Relaxed structures: CoPd2Zn

Biaxial strain was applied to CoPd2Zn in the (001) plane. Positive strain is tensile. The atoms and the rest of the lattice relaxed, so that the only stress is the imposed one.

CoPd2Zn (P4mm), spin-polarized, relaxed in PBEsol (VASP):
{"group": "P4mm", "cell": {"a": 2.733, "c": 7.045}, "sites": [["Co", "1a", 0, 0, 0.9808], ["Pd", "1a", 0, 0, 0.501], ["Pd", "1b", 0.5, 0.5, 0.2152], ["Zn", "1b", 0.5, 0.5, 0.7487]]}

CoPd2Zn (P4mm), spin-polarized, relaxed in LDA (our DFT code):
{"group": "P4mm", "cell": {"a": 2.709, "c": 6.933}, "sites": [["Co", "1a", 0, 0, 0.9785], ["Pd", "1a", 0, 0, 0.5025], ["Pd", "1b", 0.5, 0.5, 0.2147], ["Zn", "1b", 0.5, 0.5, 0.75]]}

CoPd2Zn (P4mm), spin-polarized, relaxed in r2SCAN (our DFT code):
{"group": "P4mm", "cell": {"a": 2.724, "c": 7.291}, "sites": [["Co", "1a", 0, 0, 0.9821], ["Pd", "1a", 0, 0, 0.5014], ["Pd", "1b", 0.5, 0.5, 0.2179], ["Zn", "1b", 0.5, 0.5, 0.7443]]}

CoPd2Zn (P4mm), -0.75% biaxial strain in the (001) plane, spin-polarized, relaxed in PBEsol (VASP):
{"group": "P4mm", "cell": {"a": 2.712, "c": 7.13}, "sites": [["Co", "1a", 0, 0, 0.9812], ["Pd", "1a", 0, 0, 0.5003], ["Pd", "1b", 0.5, 0.5, 0.2157], ["Zn", "1b", 0.5, 0.5, 0.7485]]}

CoPd2Zn (P4mm), -0.75% biaxial strain in the (001) plane, spin-polarized, relaxed in LDA (our DFT code):
{"group": "P4mm", "cell": {"a": 2.689, "c": 7.016}, "sites": [["Co", "1a", 0, 0, 0.979], ["Pd", "1a", 0, 0, 0.5018], ["Pd", "1b", 0.5, 0.5, 0.2152], ["Zn", "1b", 0.5, 0.5, 0.7497]]}

CoPd2Zn (P4mm), -0.75% biaxial strain in the (001) plane, spin-polarized, relaxed in r2SCAN (our DFT code):
{"group": "P4mm", "cell": {"a": 2.704, "c": 7.368}, "sites": [["Co", "1a", 0, 0, 0.9823], ["Pd", "1a", 0, 0, 0.5009], ["Pd", "1b", 0.5, 0.5, 0.2183], ["Zn", "1b", 0.5, 0.5, 0.7442]]}

CoPd2Zn (P4mm), +0.75% biaxial strain in the (001) plane, spin-polarized, relaxed in PBEsol (VASP):
{"group": "P4mm", "cell": {"a": 2.753, "c": 6.959}, "sites": [["Co", "1a", 0, 0, 0.9803], ["Pd", "1a", 0, 0, 0.5017], ["Pd", "1b", 0.5, 0.5, 0.2147], ["Zn", "1b", 0.5, 0.5, 0.7489]]}

CoPd2Zn (P4mm), +0.75% biaxial strain in the (001) plane, spin-polarized, relaxed in LDA (our DFT code):
{"group": "P4mm", "cell": {"a": 2.729, "c": 6.847}, "sites": [["Co", "1a", 0, 0, 0.978], ["Pd", "1a", 0, 0, 0.5032], ["Pd", "1b", 0.5, 0.5, 0.2142], ["Zn", "1b", 0.5, 0.5, 0.7502]]}

CoPd2Zn (P4mm), +0.75% biaxial strain in the (001) plane, spin-polarized, relaxed in r2SCAN (our DFT code):
{"group": "P4mm", "cell": {"a": 2.745, "c": 7.21}, "sites": [["Co", "1a", 0, 0, 0.9817], ["Pd", "1a", 0, 0, 0.5021], ["Pd", "1b", 0.5, 0.5, 0.2174], ["Zn", "1b", 0.5, 0.5, 0.7446]]}

CoPd2Zn (P4mm), +1.5% biaxial strain in the (001) plane, spin-polarized, relaxed in PBEsol (VASP):
{"group": "P4mm", "cell": {"a": 2.774, "c": 6.871}, "sites": [["Co", "1a", 0, 0, 0.9798], ["Pd", "1a", 0, 0, 0.5025], ["Pd", "1b", 0.5, 0.5, 0.2142], ["Zn", "1b", 0.5, 0.5, 0.7492]]}

CoPd2Zn (P4mm), +1.5% biaxial strain in the (001) plane, spin-polarized, relaxed in LDA (our DFT code):
{"group": "P4mm", "cell": {"a": 2.75, "c": 6.761}, "sites": [["Co", "1a", 0, 0, 0.9776], ["Pd", "1a", 0, 0, 0.504], ["Pd", "1b", 0.5, 0.5, 0.2138], ["Zn", "1b", 0.5, 0.5, 0.7504]]}

CoPd2Zn (P4mm), +1.5% biaxial strain in the (001) plane, spin-polarized, relaxed in r2SCAN (our DFT code):
{"group": "P4mm", "cell": {"a": 2.765, "c": 7.114}, "sites": [["Co", "1a", 0, 0, 0.9813], ["Pd", "1a", 0, 0, 0.5028], ["Pd", "1b", 0.5, 0.5, 0.2167], ["Zn", "1b", 0.5, 0.5, 0.7449]]}

CoPd2Zn (P4mm), +1.5% biaxial strain in the (001) plane, other dimensions held, spin-polarized, relaxed in PBEsol (VASP):
{"group": "P4mm", "cell": {"a": 2.774, "c": 7.045}, "sites": [["Co", "1a", 0, 0, 0.9816], ["Pd", "1a", 0, 0, 0.5014], ["Pd", "1b", 0.5, 0.5, 0.2146], ["Zn", "1b", 0.5, 0.5, 0.7481]]}

CoPd2Zn (P4mm), +1.5% biaxial strain in the (001) plane, other dimensions held, spin-polarized, relaxed in LDA (our DFT code):
{"group": "P4mm", "cell": {"a": 2.75, "c": 6.932}, "sites": [["Co", "1a", 0, 0, 0.9793], ["Pd", "1a", 0, 0, 0.5029], ["Pd", "1b", 0.5, 0.5, 0.214], ["Zn", "1b", 0.5, 0.5, 0.7495]]}

CoPd2Zn (P4mm), +1.5% biaxial strain in the (001) plane, other dimensions held, spin-polarized, relaxed in r2SCAN (our DFT code):
{"group": "P4mm", "cell": {"a": 2.765, "c": 7.291}, "sites": [["Co", "1a", 0, 0, 0.9829], ["Pd", "1a", 0, 0, 0.502], ["Pd", "1b", 0.5, 0.5, 0.2176], ["Zn", "1b", 0.5, 0.5, 0.7432]]}
